Relaxed structures: Nb4C3

A uniaxial stress strained Nb4C3 along [11-20]. Positive strain is tensile. The atoms and the rest of the lattice relaxed, so that the only stress is the imposed one.

Nb4C3 (R-3m), -0.5% uniaxial strain along [11-20], relaxed in PBEsol (VASP) (doubtful: the cells may differ in a second way, such as a distortion that only some of them made, so their differences needn't come from the stated change):
{"group": "C2/m", "cell": {"a": 5.422, "b": 3.106, "c": 10.271, "beta": 99.06}, "sites": [["C", "2a", 0, 0, 0], ["C", "4i", 0.2422, 0.5, 0.258], ["Nb", "4i", 0.1107, 0, 0.3737], ["Nb", "4i", 0.1292, 0.5, 0.8689]]}

Nb4C3 (R-3m), -1% uniaxial strain along [11-20], relaxed in PBEsol (VASP) (doubtful: the cells may differ in a second way, such as a distortion that only some of them made, so their differences needn't come from the stated change):
{"group": "C2/m", "cell": {"a": 5.428, "b": 3.09, "c": 10.284, "beta": 99.1}, "sites": [["C", "2a", 0, 0, 0], ["C", "4i", 0.2419, 0.5, 0.258], ["Nb", "4i", 0.1104, 0, 0.3738], ["Nb", "4i", 0.1294, 0.5, 0.8689]]}

Nb4C3 (R-3m), -1.5% uniaxial strain along [11-20], relaxed in PBEsol (VASP) (doubtful: the cells may differ in a second way, such as a distortion that only some of them made, so their differences needn't come from the stated change):
{"group": "C2/m", "cell": {"a": 5.435, "b": 3.074, "c": 10.298, "beta": 99.14}, "sites": [["C", "2a", 0, 0, 0], ["C", "4i", 0.2416, 0.5, 0.2581], ["Nb", "4i", 0.11, 0, 0.3738], ["Nb", "4i", 0.1296, 0.5, 0.8689]]}

Nb4C3 (R-3m), -1.5% uniaxial strain along [11-20], other dimensions held, relaxed in PBEsol (VASP):
{"group": "C2/m", "cell": {"a": 5.406, "b": 3.074, "c": 10.297, "beta": 100.08}, "sites": [["C", "2a", 0, 0, 0], ["C", "4i", 0.2486, 0.5, 0.2583], ["Nb", "4i", 0.1194, 0, 0.3741], ["Nb", "4i", 0.1256, 0.5, 0.8689]]}
